Relaxed structures: Sc2SbSe

In Sc2SbSe, one Sc atom in 14 was replaced by Mo, Ta or Bi. All runs used one cell of 28 atoms, in which the atoms and the lattice relaxed.

Sc2SbSe (R-3m), relaxed in HISS:
{"group": "R-3m", "cell": {"a": 3.988, "c": 19.648}, "sites": [["Sb", "3a", 0, 0, 0], ["Sc", "6c", 0, 0, 0.246], ["Se", "3b", 0, 0, 0.5]]}

Mo substituting for Sc in Sc2SbSe (R-3m), 1 in 14, relaxed in r2SCAN:
{"group": "R3", "cell": {"a": 10.552, "c": 19.627}, "sites": [["Mo", "3a", 0, 0, 0.9373], ["Sb", "3a", 0, 0, 0.7124], ["Sb", "9b", 0.0521, 0.2401, 0.3826], ["Sb", "9b", 0.1577, 0.7104, 0.7101], ["Sc", "3a", 0, 0, 0.4696], ["Sc", "9b", 0.0482, 0.2409, 0.1363], ["Sc", "9b", 0.0493, 0.2426, 0.6277], ["Sc", "9b", 0.1412, 0.717, 0.9618], ["Sc", "9b", 0.1528, 0.7116, 0.4737], ["Se", "3a", 0, 0, 0.2163], ["Se", "9b", 0.0487, 0.244, 0.8808], ["Se", "9b", 0.1396, 0.7119, 0.2151]]}

Mo substituting for Sc in Sc2SbSe (R-3m), 1 in 14, relaxed in PBEsol:
{"group": "R3", "cell": {"a": 10.378, "c": 19.471}, "sites": [["Mo", "3a", 0, 0, 0.0817], ["Sb", "3a", 0, 0, 0.8552], ["Sb", "9b", 0.0511, 0.2392, 0.5251], ["Sb", "9b", 0.1605, 0.7097, 0.8536], ["Sc", "3a", 0, 0, 0.6139], ["Sc", "9b", 0.048, 0.2422, 0.2821], ["Sc", "9b", 0.0498, 0.2431, 0.7692], ["Sc", "9b", 0.141, 0.7179, 0.103], ["Sc", "9b", 0.149, 0.7112, 0.6154], ["Se", "3a", 0, 0, 0.3597], ["Se", "9b", 0.0473, 0.2407, 0.0231], ["Se", "9b", 0.1397, 0.7113, 0.3583]]}

Mo substituting for Sc in Sc2SbSe (R-3m), 1 in 14, relaxed in HSE06:
{"group": "R3", "cell": {"a": 10.535, "c": 19.496}, "sites": [["Mo", "3a", 0, 0, 0.0658], ["Sb", "3a", 0, 0, 0.2879], ["Sb", "9b", 0.0437, 0.8253, 0.9573], ["Sb", "9b", 0.1457, 0.4259, 0.2836], ["Sc", "3a", 0, 0, 0.5303], ["Sc", "9b", 0.0441, 0.8211, 0.1921], ["Sc", "9b", 0.0501, 0.8082, 0.7043], ["Sc", "9b", 0.1402, 0.4245, 0.0386], ["Sc", "9b", 0.1417, 0.4259, 0.5311], ["Se", "3a", 0, 0, 0.7836], ["Se", "9b", 0.0453, 0.8059, 0.4516], ["Se", "9b", 0.1364, 0.4207, 0.7856]]}

Ta substituting for Sc in Sc2SbSe (R-3m), 1 in 14, relaxed in r2SCAN:
{"group": "R3", "cell": {"a": 10.555, "c": 19.648}, "sites": [["Sb", "3a", 0, 0, 0.5742], ["Sb", "9b", 0.0437, 0.8203, 0.2404], ["Sb", "9b", 0.1448, 0.4273, 0.5705], ["Sc", "3a", 0, 0, 0.8168], ["Sc", "9b", 0.0453, 0.8182, 0.48], ["Sc", "9b", 0.0511, 0.808, 0.9913], ["Sc", "9b", 0.1374, 0.4258, 0.815], ["Sc", "9b", 0.1404, 0.4226, 0.325], ["Se", "3a", 0, 0, 0.07], ["Se", "9b", 0.0456, 0.807, 0.7377], ["Se", "9b", 0.1395, 0.4242, 0.0717], ["Ta", "3a", 0, 0, 0.3441]]}

Ta substituting for Sc in Sc2SbSe (R-3m), 1 in 14, relaxed in PBEsol:
{"group": "R3", "cell": {"a": 10.385, "c": 19.514}, "sites": [["Sb", "3a", 0, 0, 0.8547], ["Sb", "9b", 0.0501, 0.2387, 0.5244], ["Sb", "9b", 0.1546, 0.7103, 0.8555], ["Sc", "3a", 0, 0, 0.6134], ["Sc", "9b", 0.0456, 0.2418, 0.2825], ["Sc", "9b", 0.051, 0.2439, 0.7689], ["Sc", "9b", 0.1414, 0.7183, 0.1023], ["Sc", "9b", 0.1479, 0.7116, 0.6145], ["Se", "3a", 0, 0, 0.3589], ["Se", "9b", 0.0475, 0.24, 0.0231], ["Se", "9b", 0.1407, 0.7121, 0.3578], ["Ta", "3a", 0, 0, 0.0862]]}

Ta substituting for Sc in Sc2SbSe (R-3m), 1 in 14, relaxed in HSE06:
{"group": "R3", "cell": {"a": 10.533, "c": 19.547}, "sites": [["Sb", "3a", 0, 0, 0.8537], ["Sb", "9b", 0.0515, 0.2395, 0.5249], ["Sb", "9b", 0.1545, 0.7099, 0.8546], ["Sc", "3a", 0, 0, 0.6119], ["Sc", "9b", 0.045, 0.2411, 0.2798], ["Sc", "9b", 0.0516, 0.245, 0.7706], ["Sc", "9b", 0.141, 0.7178, 0.1043], ["Sc", "9b", 0.1537, 0.7119, 0.616], ["Se", "3a", 0, 0, 0.3588], ["Se", "9b", 0.0495, 0.2445, 0.0235], ["Se", "9b", 0.1401, 0.7122, 0.3576], ["Ta", "3a", 0, 0, 0.0818]]}

Bi substituting for Sc in Sc2SbSe (R-3m), 1 in 14, relaxed in r2SCAN:
{"group": "R3", "cell": {"a": 10.674, "c": 19.996}, "sites": [["Bi", "3a", 0, 0, 0.2933], ["Sb", "3a", 0, 0, 0.57], ["Sb", "9b", 0.0557, 0.7872, 0.2382], ["Sb", "9b", 0.1424, 0.4276, 0.5722], ["Sc", "3a", 0, 0, 0.8197], ["Sc", "9b", 0.0455, 0.8166, 0.9959], ["Sc", "9b", 0.0594, 0.8226, 0.4773], ["Sc", "9b", 0.1406, 0.4365, 0.3289], ["Sc", "9b", 0.1492, 0.431, 0.8209], ["Se", "3a", 0, 0, 0.0763], ["Se", "9b", 0.0455, 0.8082, 0.7402], ["Se", "9b", 0.1352, 0.4143, 0.0733]]}

Bi substituting for Sc in Sc2SbSe (R-3m), 1 in 14, relaxed in PBEsol:
{"group": "R3", "cell": {"a": 10.505, "c": 19.823}, "sites": [["Bi", "3a", 0, 0, 0.2944], ["Sb", "3a", 0, 0, 0.5703], ["Sb", "9b", 0.0568, 0.7853, 0.238], ["Sb", "9b", 0.1417, 0.4267, 0.5721], ["Sc", "3a", 0, 0, 0.8182], ["Sc", "9b", 0.0443, 0.8164, 0.9973], ["Sc", "9b", 0.0597, 0.8232, 0.4756], ["Sc", "9b", 0.1409, 0.4368, 0.3312], ["Sc", "9b", 0.1498, 0.4313, 0.8199], ["Se", "3a", 0, 0, 0.0768], ["Se", "9b", 0.0456, 0.8077, 0.7406], ["Se", "9b", 0.1378, 0.4162, 0.0721]]}

Bi substituting for Sc in Sc2SbSe (R-3m), 1 in 14, relaxed in HSE06:
{"group": "R3", "cell": {"a": 10.638, "c": 19.897}, "sites": [["Bi", "3a", 0, 0, 0.2912], ["Sb", "3a", 0, 0, 0.5701], ["Sb", "9b", 0.056, 0.785, 0.2388], ["Sb", "9b", 0.1425, 0.4268, 0.5719], ["Sc", "3a", 0, 0, 0.8202], ["Sc", "9b", 0.046, 0.8181, 0.9963], ["Sc", "9b", 0.0589, 0.823, 0.4764], ["Sc", "9b", 0.1395, 0.4364, 0.3293], ["Sc", "9b", 0.1501, 0.4324, 0.8213], ["Se", "3a", 0, 0, 0.0767], ["Se", "9b", 0.0457, 0.8082, 0.7404], ["Se", "9b", 0.1352, 0.414, 0.073]]}

Bi substituting for Sc in Sc2SbSe (R-3m), 1 in 14, relaxed in HISS (doubtful: this method may have relaxed the cell to another structure than the given one):
{"group": "R3", "cell": {"a": 10.695, "c": 19.793}, "sites": [["Bi", "3a", 0, 0, 0.0036], ["Sb", "3a", 0, 0, 0.7156], ["Sb", "9b", 0.0478, 0.2389, 0.3808], ["Sb", "9b", 0.1119, 0.7239, 0.713], ["Sc", "3a", 0, 0, 0.4643], ["Sc", "9b", 0.035, 0.2307, 0.6246], ["Sc", "9b", 0.0484, 0.2276, 0.1274], ["Sc", "9b", 0.151, 0.7129, 0.957], ["Sc", "9b", 0.1587, 0.7263, 0.4762], ["Se", "3a", 0, 0, 0.2101], ["Se", "9b", 0.0557, 0.2581, 0.8783], ["Se", "9b", 0.1421, 0.7125, 0.2116]]}
